Relaxed structures: HfZrTiN3

Films of HfZrTiN3 with (010) faces were cut to different thicknesses. Each has the bulk's composition, and bare surfaces. Indices refer to the conventional cell of the ordered crystal (Imm2). The in-plane lattice was held at the bulk's, and all atoms relaxed.

The (010) surface of HfZrTiN3 (Imm2), 4.4 Å film, relaxed in PBEsol (VASP):
12
Lattice="9.3957 0 0 0 3.1348 0 0 0 15.2205" pbc="T T F"
N 6.316 0 6.39
N 0.047 0 6.529
Zr 4.672 1.567 6.506
Hf 7.866 1.567 6.544
N 3.031 0 6.554
Ti 1.558 1.567 6.723
Ti 6.256 0 8.498
Hf 3.168 0 8.676
Zr 9.37 0 8.715
N 4.745 1.567 8.692
N 7.729 1.567 8.667
N 1.618 1.567 8.831
